Relaxed structures: NpP

The amount of Se in NpP was varied, by putting it in place of one P atom in cells of 32, 16 and 8 atoms. In each cell the atoms and the lattice relaxed.

NpP (Fm-3m), spin-polarized, relaxed in LDA (VASP):
{"group": "Fm-3m", "cell": {"a": 5.463}, "sites": [["Np", "4a", 0, 0, 0], ["P", "4b", 0, 0, 0.5]]}

Se substituting for P in NpP (Fm-3m), 6.25% Se, spin-polarized, relaxed in PBEsol (our DFT code):
{"group": "Im-3m", "cell": {"a": 11.066}, "sites": [["Np", "8c", 0.25, 0.25, 0.25], ["Np", "12d", 0, 0.25, 0.5], ["Np", "12e", 0, 0, 0.2544], ["P", "6b", 0, 0, 0.5], ["P", "24h", 0, 0.2497, 0.2497], ["Se", "2a", 0, 0, 0]]}

Se substituting for P in NpP (Fm-3m), 6.25% Se, spin-polarized, relaxed in r2SCAN (our DFT code) (doubtful: the cells may be in different spin or electronic states, so their differences needn't come from the stated change):
{"group": "Im-3m", "cell": {"a": 11.523}, "sites": [["Np", "8c", 0.25, 0.25, 0.25], ["Np", "12d", 0, 0.25, 0.5], ["Np", "12e", 0, 0, 0.2558], ["P", "6b", 0, 0, 0.5], ["P", "24h", 0, 0.2526, 0.2526], ["Se", "2a", 0, 0, 0]]}

Se substituting for P in NpP (Fm-3m), 12.5% Se, spin-polarized, relaxed in PBEsol (our DFT code):
{"group": "Fm-3m", "cell": {"a": 11.095}, "sites": [["Np", "8c", 0.25, 0.25, 0.25], ["Np", "24e", 0, 0, 0.2461], ["P", "4a", 0, 0, 0], ["P", "24d", 0, 0.25, 0.25], ["Se", "4b", 0, 0, 0.5]]}

Se substituting for P in NpP (Fm-3m), 25% Se, spin-polarized, relaxed in PBEsol (our DFT code):
{"group": "Pm-3m", "cell": {"a": 5.569}, "sites": [["Np", "1a", 0, 0, 0], ["Np", "3c", 0, 0.5, 0.5], ["P", "3d", 0, 0, 0.5], ["Se", "1b", 0.5, 0.5, 0.5]]}

Se substituting for P in NpP (Fm-3m), 25% Se, spin-polarized, relaxed in LDA (VASP):
{"group": "Pm-3m", "cell": {"a": 5.503}, "sites": [["Np", "1a", 0, 0, 0], ["Np", "3c", 0, 0.5, 0.5], ["P", "3d", 0, 0, 0.5], ["Se", "1b", 0.5, 0.5, 0.5]]}
